Relaxed structures: Sc2IrAl

In Sc2IrAl, one Sc atom in 16 was replaced by Y, Hf or Ta. All runs used one cell of 32 atoms, in which the atoms and the lattice relaxed.

Sc2IrAl (Fm-3m), relaxed in r2SCAN:
{"group": "Fm-3m", "cell": {"a": 6.569}, "sites": [["Al", "4b", 0, 0, 0.5], ["Ir", "4a", 0, 0, 0], ["Sc", "8c", 0.25, 0.25, 0.25]]}

Sc2IrAl (Fm-3m), relaxed in PBEsol:
{"group": "Fm-3m", "cell": {"a": 6.523}, "sites": [["Al", "4b", 0, 0, 0.5], ["Ir", "4a", 0, 0, 0], ["Sc", "8c", 0.25, 0.25, 0.25]]}

Sc2IrAl (Fm-3m), relaxed in HSE12s:
{"group": "Fm-3m", "cell": {"a": 6.55}, "sites": [["Al", "4b", 0, 0, 0.5], ["Ir", "4a", 0, 0, 0], ["Sc", "8c", 0.25, 0.25, 0.25]]}

Sc2IrAl (Fm-3m), relaxed in HSE06:
{"group": "Fm-3m", "cell": {"a": 6.553}, "sites": [["Al", "4b", 0, 0, 0.5], ["Ir", "4a", 0, 0, 0], ["Sc", "8c", 0.25, 0.25, 0.25]]}

Y substituting for Sc in Sc2IrAl (Fm-3m), 1 in 16, relaxed in r2SCAN:
{"group": "F-43m", "cell": {"a": 13.2}, "sites": [["Al", "16e", 0.1257, 0.1257, 0.3743], ["Al", "16e", 0.1288, 0.1288, 0.8712], ["Ir", "16e", 0.1257, 0.1257, 0.6257], ["Ir", "16e", 0.1284, 0.1284, 0.1284], ["Sc", "4b", 0, 0, 0.5], ["Sc", "4c", 0.25, 0.25, 0.25], ["Sc", "4d", 0.25, 0.25, 0.75], ["Sc", "24f", 0, 0, 0.251], ["Sc", "24g", 0.0006, 0.25, 0.25], ["Y", "4a", 0, 0, 0]]}

Y substituting for Sc in Sc2IrAl (Fm-3m), 1 in 16, relaxed in PBEsol:
{"group": "F-43m", "cell": {"a": 13.105}, "sites": [["Al", "16e", 0.1257, 0.1257, 0.3743], ["Al", "16e", 0.1286, 0.1286, 0.8714], ["Ir", "16e", 0.1256, 0.1256, 0.6256], ["Ir", "16e", 0.1284, 0.1284, 0.1284], ["Sc", "4b", 0, 0, 0.5], ["Sc", "4c", 0.25, 0.25, 0.25], ["Sc", "4d", 0.25, 0.25, 0.75], ["Sc", "24f", 0, 0, 0.2509], ["Sc", "24g", 0.0006, 0.25, 0.25], ["Y", "4a", 0, 0, 0]]}

Y substituting for Sc in Sc2IrAl (Fm-3m), 1 in 16, relaxed in HSE12s:
{"group": "F-43m", "cell": {"a": 13.16}, "sites": [["Al", "16e", 0.1259, 0.1259, 0.3741], ["Al", "16e", 0.1285, 0.1285, 0.8715], ["Ir", "16e", 0.1257, 0.1257, 0.6257], ["Ir", "16e", 0.1282, 0.1282, 0.1282], ["Sc", "4b", 0, 0, 0.5], ["Sc", "4c", 0.25, 0.25, 0.25], ["Sc", "4d", 0.25, 0.25, 0.75], ["Sc", "24f", 0, 0, 0.2512], ["Sc", "24g", 0.0005, 0.25, 0.25], ["Y", "4a", 0, 0, 0]]}

Y substituting for Sc in Sc2IrAl (Fm-3m), 1 in 16, relaxed in HSE06:
{"group": "F-43m", "cell": {"a": 13.165}, "sites": [["Al", "16e", 0.1259, 0.1259, 0.3741], ["Al", "16e", 0.1285, 0.1285, 0.8715], ["Ir", "16e", 0.1257, 0.1257, 0.6257], ["Ir", "16e", 0.1281, 0.1281, 0.1281], ["Sc", "4b", 0, 0, 0.5], ["Sc", "4c", 0.25, 0.25, 0.25], ["Sc", "4d", 0.25, 0.25, 0.75], ["Sc", "24f", 0, 0, 0.2512], ["Sc", "24g", 0.0005, 0.25, 0.25], ["Y", "4a", 0, 0, 0]]}

Hf substituting for Sc in Sc2IrAl (Fm-3m), 1 in 16, relaxed in r2SCAN:
{"group": "F-43m", "cell": {"a": 13.153}, "sites": [["Al", "16e", 0.1248, 0.1248, 0.3752], ["Al", "16e", 0.1252, 0.1252, 0.8748], ["Hf", "4a", 0, 0, 0], ["Ir", "16e", 0.1218, 0.1218, 0.1218], ["Ir", "16e", 0.1254, 0.1254, 0.6254], ["Sc", "4b", 0, 0, 0.5], ["Sc", "4c", 0.25, 0.25, 0.25], ["Sc", "4d", 0.25, 0.25, 0.75], ["Sc", "24f", 0, 0, 0.2509], ["Sc", "24g", 0.0001, 0.25, 0.25]]}

Hf substituting for Sc in Sc2IrAl (Fm-3m), 1 in 16, relaxed in PBEsol:
{"group": "F-43m", "cell": {"a": 13.063}, "sites": [["Al", "16e", 0.1248, 0.1248, 0.3752], ["Al", "16e", 0.1254, 0.1254, 0.8746], ["Hf", "4a", 0, 0, 0], ["Ir", "16e", 0.1219, 0.1219, 0.1219], ["Ir", "16e", 0.1255, 0.1255, 0.6255], ["Sc", "4b", 0, 0, 0.5], ["Sc", "4c", 0.25, 0.25, 0.25], ["Sc", "4d", 0.25, 0.25, 0.75], ["Sc", "24f", 0, 0, 0.2509], ["Sc", "24g", 0.0002, 0.25, 0.25]]}

Hf substituting for Sc in Sc2IrAl (Fm-3m), 1 in 16, relaxed in HSE12s:
{"group": "F-43m", "cell": {"a": 13.115}, "sites": [["Al", "16e", 0.1247, 0.1247, 0.3753], ["Al", "16e", 0.1255, 0.1255, 0.8745], ["Hf", "4a", 0, 0, 0], ["Ir", "16e", 0.1221, 0.1221, 0.1221], ["Ir", "16e", 0.1254, 0.1254, 0.6254], ["Sc", "4b", 0, 0, 0.5], ["Sc", "4c", 0.25, 0.25, 0.25], ["Sc", "4d", 0.25, 0.25, 0.75], ["Sc", "24f", 0, 0, 0.2508], ["Sc", "24g", 0.0002, 0.25, 0.25]]}

Hf substituting for Sc in Sc2IrAl (Fm-3m), 1 in 16, relaxed in HSE06:
{"group": "F-43m", "cell": {"a": 13.12}, "sites": [["Al", "16e", 0.1247, 0.1247, 0.3753], ["Al", "16e", 0.1255, 0.1255, 0.8745], ["Hf", "4a", 0, 0, 0], ["Ir", "16e", 0.1222, 0.1222, 0.1222], ["Ir", "16e", 0.1254, 0.1254, 0.6254], ["Sc", "4b", 0, 0, 0.5], ["Sc", "4c", 0.25, 0.25, 0.25], ["Sc", "4d", 0.25, 0.25, 0.75], ["Sc", "24f", 0, 0, 0.2509], ["Sc", "24g", 0.0002, 0.25, 0.25]]}

Ta substituting for Sc in Sc2IrAl (Fm-3m), 1 in 16, relaxed in r2SCAN:
{"group": "F-43m", "cell": {"a": 13.153}, "sites": [["Al", "16e", 0.1229, 0.1229, 0.8771], ["Al", "16e", 0.1244, 0.1244, 0.3756], ["Ir", "16e", 0.1155, 0.1155, 0.1155], ["Ir", "16e", 0.1257, 0.1257, 0.6257], ["Sc", "4b", 0, 0, 0.5], ["Sc", "4c", 0.25, 0.25, 0.25], ["Sc", "4d", 0.25, 0.25, 0.75], ["Sc", "24f", 0, 0, 0.2517], ["Sc", "24g", 0.0002, 0.25, 0.25], ["Ta", "4a", 0, 0, 0]]}

Ta substituting for Sc in Sc2IrAl (Fm-3m), 1 in 16, relaxed in PBEsol:
{"group": "F-43m", "cell": {"a": 13.061}, "sites": [["Al", "16e", 0.1233, 0.1233, 0.8767], ["Al", "16e", 0.1246, 0.1246, 0.3754], ["Ir", "16e", 0.1159, 0.1159, 0.1159], ["Ir", "16e", 0.1259, 0.1259, 0.6259], ["Sc", "4b", 0, 0, 0.5], ["Sc", "4c", 0.25, 0.25, 0.25], ["Sc", "4d", 0.25, 0.25, 0.75], ["Sc", "24f", 0, 0, 0.2518], ["Sc", "24g", 0.0003, 0.25, 0.25], ["Ta", "4a", 0, 0, 0]]}

Ta substituting for Sc in Sc2IrAl (Fm-3m), 1 in 16, relaxed in HSE12s:
{"group": "F-43m", "cell": {"a": 13.117}, "sites": [["Al", "16e", 0.123, 0.123, 0.877], ["Al", "16e", 0.124, 0.124, 0.376], ["Ir", "16e", 0.1155, 0.1155, 0.1155], ["Ir", "16e", 0.1256, 0.1256, 0.6256], ["Sc", "4b", 0, 0, 0.5], ["Sc", "4c", 0.25, 0.25, 0.25], ["Sc", "4d", 0.25, 0.25, 0.75], ["Sc", "24f", 0, 0, 0.2514], ["Sc", "24g", 0.0003, 0.25, 0.25], ["Ta", "4a", 0, 0, 0]]}

Ta substituting for Sc in Sc2IrAl (Fm-3m), 1 in 16, relaxed in HSE06:
{"group": "F-43m", "cell": {"a": 13.123}, "sites": [["Al", "16e", 0.1231, 0.1231, 0.8769], ["Al", "16e", 0.1241, 0.1241, 0.3759], ["Ir", "16e", 0.1158, 0.1158, 0.1158], ["Ir", "16e", 0.1256, 0.1256, 0.6256], ["Sc", "4b", 0, 0, 0.5], ["Sc", "4c", 0.25, 0.25, 0.25], ["Sc", "4d", 0.25, 0.25, 0.75], ["Sc", "24f", 0, 0, 0.2515], ["Sc", "24g", 0.0003, 0.25, 0.25], ["Ta", "4a", 0, 0, 0]]}
